Crystal record: CuMg2GaS4 (I-42m)

This crystal was derived from CuZn2GaS4 (I-42m) by replacing Zn by Mg.

How was it computed?
The geometry is from PBEsol (VASP, 500 eV cutoff) under symmetry constraints. Single-point runs followed with LAK (VASP). Values from the machine-learned potential SevenNet-0 and PBE (GPAW) follow a separate relaxation.

Computing times, on virtual CPUs of a shared server
Method | k-points | One run
PBEsol (VASP) | 6×6×6 | not given
PBE (GPAW) | 6×6×6 | 5.2 min on 2 CPUs
LAK (VASP) | 6×6×6 | not given
SevenNet-0 | n/a | under 1 s on 1 CPU
One run is the wall time to compute the 8-atom cell from scratch, at fixed geometry with those k-points, plus any analysis of its bands, orbitals and charges, which differs between methods.

The formation energy's elemental references include the S8 molecule.

What does the calculation predict?
Property | Method and value
Band gap (eV) | PBEsol gives 1.61, LAK gives 2.36, PBE gives 1.47
Formation energy (eV/atom) | PBEsol gives −0.993, SevenNet-0 gives −0.981, PBE gives −0.994
Volume per atom (Å³) | PBEsol gives 20.32, SevenNet-0 gives 21.04, PBE gives 21.23
Bulk modulus (GPa) | SevenNet-0 gives 62
Harmonic-mean electron mass (m_e) | PBEsol gives 0.205
Harmonic-mean hole mass (m_e) | PBEsol gives 0.78

In PBEsol the gap is direct; the valence edge is mainly Cu d and S p; the conduction edge is mainly S s and Ga s.

What is known of its stability?
At 0 K, PBEsol finds no imaginary vibration at the zone centre.

Where are the atoms?
The crystal is tetragonal (I-42m). Its primitive cell in extended XYZ format, in Å:
8
Lattice="2.7284 2.7284 5.4604 -2.7284 -2.7284 5.4604 2.7284 -2.7284 -5.4604" pbc="T T T"
S 1.372 1.372 4.204
S 1.372 -1.372 6.716
S -1.372 -1.372 4.204
S 1.357 -1.357 1.256
Cu 0 0 5.46
Mg 0 -2.728 2.73
Mg 2.728 0 2.73
Ga 0 0 0

Mg has 4 S at 2.43 Å; Ga has 4 S at 2.29 Å; Cu has 4 S at 2.31 Å.